Relaxed structures: TiReTe4

In TiReTe4, every Ti atom was replaced by Sn or W. Each began in the structure of TiReTe4, and the atoms and the lattice relaxed within its symmetry.

SnReTe4 (P-6m2), unstable to distortion according to a learned potential, relaxed in rev-vdW-DF2 (VASP):
{"group": "P-6m2", "cell": {"a": 3.71, "c": 14.315}, "sites": [["Re", "1c", "1/3", "2/3", 0], ["Sn", "1b", 0, 0, 0.5], ["Te", "2g", 0, 0, 0.1166], ["Te", "2h", "1/3", "2/3", 0.3465]]}

WReTe4 (P-6m2), held on the lattice of TiReTe4, relaxed in rev-vdW-DF2 (VASP):
{"group": "P-6m2", "cell": {"a": 3.681, "c": 13.443}, "sites": [["Re", "1c", "1/3", "2/3", 0], ["Te", "2g", 0, 0, 0.124], ["Te", "2h", "1/3", "2/3", 0.3689], ["W", "1b", 0, 0, 0.5]]}
